Relaxed structures: Ti3W4

The outermost plane of W on both faces of a (0001) film of Ti3W4 was replaced by Ta or Re. The film has 14 atoms in its cell. They relaxed, at the in-plane lattice that an earlier step gave it.

A (0001) film of Ti3W4, about 13 Å thick ({111} on the underlying cubic axes), relaxed in PBEsol:
14
Lattice="4.4733 0 0 -2.2367 3.874 0 0 0 24.717" pbc="T T F"
W 2.237 1.291 6.756
W 0 0 7.425
Ti 0 2.583 8.162
Ti 2.237 1.291 9.202
Ti 0 0 10.107
W 0 2.583 11.016
W 2.237 1.291 11.884
W 0 0 12.833
W 0 2.583 13.701
Ti 2.237 1.291 14.61
Ti 0 0 15.515
Ti 0 2.583 16.555
W 2.237 1.291 17.292
W 0 0 17.962

A (0001) film of Ti3W4, about 13 Å thick ({111} on the underlying cubic axes), with Ta for the outermost W, relaxed in PBEsol:
14
Lattice="4.4733 0 0 -2.2367 3.874 0 0 0 24.2079" pbc="T T F"
Ta 2.237 1.291 6.331
W 0 0 7.183
Ti 0 2.583 7.904
Ti 2.237 1.291 8.932
Ti 0 0 9.851
W 0 2.583 10.754
W 2.237 1.291 11.637
W 0 0 12.571
W 0 2.583 13.454
Ti 2.237 1.291 14.357
Ti 0 0 15.276
Ti 0 2.583 16.304
W 2.237 1.291 17.025
Ta 0 0 17.877

A (0001) film of Ti3W4, about 13 Å thick ({111} on the underlying cubic axes), with Re for the outermost W, relaxed in PBEsol:
14
Lattice="4.4733 0 0 -2.2367 3.874 0 0 0 24.2079" pbc="T T F"
Re 2.237 1.291 6.572
W 0 0 7.161
Ti 0 2.583 7.921
Ti 2.237 1.291 8.945
Ti 0 0 9.854
W 0 2.583 10.764
W 2.237 1.291 11.64
W 0 0 12.568
W 0 2.583 13.444
Ti 2.237 1.291 14.354
Ti 0 0 15.263
Ti 0 2.583 16.287
W 2.237 1.291 17.047
Re 0 0 17.636
